Relaxed structures: Ga4PAsSb2

In Ga4PAsSb2, every Ga atom was replaced by Al or In. Each began in the structure of Ga4PAsSb2, and the atoms and the lattice relaxed within its symmetry.

Al4PAsSb2 (P1), held on the lattice of Ga4PAsSb2, relaxed in PBE (VASP):
16
Lattice="7.2431 0.0001 -0.0025 2.4313 4.1965 -6.8397 -2.4339 4.1905 6.8359" pbc="T T T"
Al 2.625 4.202 -6.753
P 4.895 4.192 -5.931
Al 4.966 4.28 -3.466
Al 8.333 2.255 -3.375
Al 1.275 6.155 -3.332
Sb 3.617 2.139 -2.573
P 7.237 4.245 -2.582
As 3.631 6.232 -2.561
Al 0.072 4.192 -0.148
Al 3.518 6.347 -0.03
Al 3.508 2.035 0.084
As 2.389 4.192 0.801
Sb 6.026 6.301 0.827
Sb 6.052 2.092 0.87
Al 2.275 4.087 3.327
Sb 4.802 4.162 4.278
